Relaxed structures: AgNiO2

A uniaxial stress strained AgNiO2 along [11-20]. Positive strain is tensile. The atoms and the rest of the lattice relaxed, so that the only stress is the imposed one.

AgNiO2 (R-3m), -0.8% uniaxial strain along [11-20], spin-polarized, relaxed in PBE:
{"group": "C2/m", "cell": {"a": 5.156, "b": 2.937, "c": 6.393, "beta": 105.2}, "sites": [["Ag", "2a", 0, 0, 0], ["Ni", "2d", 0, 0.5, 0.5], ["O", "4i", 0.1137, 0, 0.3427]]}

AgNiO2 (R-3m), -1.6% uniaxial strain along [11-20], spin-polarized, relaxed in PBE:
{"group": "C2/m", "cell": {"a": 5.188, "b": 2.914, "c": 6.386, "beta": 104.79}, "sites": [["Ag", "2a", 0, 0, 0], ["Ni", "2d", 0, 0.5, 0.5], ["O", "4i", 0.1128, 0, 0.3426]]}

AgNiO2 (R-3m), -2.4% uniaxial strain along [11-20], spin-polarized, relaxed in PBE:
{"group": "C2/m", "cell": {"a": 5.222, "b": 2.89, "c": 6.381, "beta": 104.36}, "sites": [["Ag", "2a", 0, 0, 0], ["Ni", "2d", 0, 0.5, 0.5], ["O", "4i", 0.1117, 0, 0.3424]]}

AgNiO2 (R-3m), -2.4% uniaxial strain along [11-20], other dimensions held, spin-polarized, relaxed in PBE:
{"group": "C2/m", "cell": {"a": 5.129, "b": 2.89, "c": 6.396, "beta": 105.5}, "sites": [["Ag", "2a", 0, 0, 0], ["Ni", "2d", 0, 0.5, 0.5], ["O", "4i", 0.1114, 0, 0.3415]]}
